Relaxed structures: ScGa2AlO6

One point defect at a time was put into ScGa2AlO6: Al vacancy; Ga vacancy (site 1 of 2); Al-on-Sc antisite. The perfect cell has 40 atoms. Its lattice was held, and the atoms relaxed.

A neutral Al vacancy in ScGa2AlO6 (R3), 40-atom cell, spin-polarized, relaxed in PBE (VASP):
{"group": "R3", "cell": {"a": 10.186, "c": 13.583}, "sites": [["Al", "9b", 0.1665, 0.8326, 0.1838], ["Ga", "3a", 0, 0, 0.361], ["Ga", "3a", 0, 0, 0.6515], ["Ga", "9b", 0.1683, 0.3444, 0.691], ["Ga", "9b", 0.1705, 0.8283, 0.9768], ["O", "9b", 0.0007, 0.1735, 0.5787], ["O", "9b", 0.0024, 0.6632, 0.2465], ["O", "9b", 0.0075, 0.3588, 0.7568], ["O", "9b", 0.0137, 0.1628, 0.2534], ["O", "9b", 0.0188, 0.855, 0.7386], ["O", "9b", 0.0198, 0.8274, 0.0846], ["O", "9b", 0.1518, 0.4699, 0.5911], ["O", "9b", 0.1734, 0.6895, 0.0859], ["Sc", "3a", 0, 0, 0.1457], ["Sc", "9b", 0.1736, 0.8221, 0.4762]]}

A neutral Ga vacancy (site 1 of 2) in ScGa2AlO6 (R3), 40-atom cell, spin-polarized, relaxed in PBE (VASP):
{"group": "R3", "cell": {"a": 10.186, "c": 13.583}, "sites": [["Al", "3a", 0, 0, 0.8511], ["Al", "9b", 0.1654, 0.8304, 0.1896], ["Ga", "3a", 0, 0, 0.6415], ["Ga", "9b", 0.1607, 0.3358, 0.9744], ["Ga", "9b", 0.1624, 0.8264, 0.6868], ["O", "9b", 0.0042, 0.6598, 0.2545], ["O", "9b", 0.0064, 0.1759, 0.5784], ["O", "9b", 0.009, 0.3196, 0.0796], ["O", "9b", 0.0114, 0.8611, 0.7501], ["O", "9b", 0.0115, 0.1756, 0.2485], ["O", "9b", 0.0163, 0.8236, 0.0888], ["O", "9b", 0.157, 0.7036, 0.0878], ["O", "9b", 0.1711, 0.0154, 0.9165], ["Sc", "3a", 0, 0, 0.1702], ["Sc", "9b", 0.1636, 0.3359, 0.4723]]}

A neutral Al-on-Sc antisite in ScGa2AlO6 (R3), 40-atom cell, relaxed in PBE (VASP):
{"group": "R3", "cell": {"a": 10.186, "c": 13.583}, "sites": [["Al", "3a", 0, 0, 0.1496], ["Al", "3a", 0, 0, 0.8511], ["Al", "9b", 0.0052, 0.5039, 0.8508], ["Ga", "3a", 0, 0, 0.3552], ["Ga", "3a", 0, 0, 0.6409], ["Ga", "9b", 0.1651, 0.3337, 0.9744], ["Ga", "9b", 0.1688, 0.8287, 0.6905], ["O", "9b", 0.0017, 0.1798, 0.5833], ["O", "9b", 0.0061, 0.6603, 0.2524], ["O", "9b", 0.0063, 0.1546, 0.2479], ["O", "9b", 0.01, 0.3612, 0.7499], ["O", "9b", 0.0133, 0.8364, 0.0904], ["O", "9b", 0.0137, 0.8605, 0.7519], ["O", "9b", 0.1715, 0.0129, 0.9168], ["O", "9b", 0.1746, 0.6946, 0.0843], ["Sc", "9b", 0.1654, 0.3336, 0.4752]]}
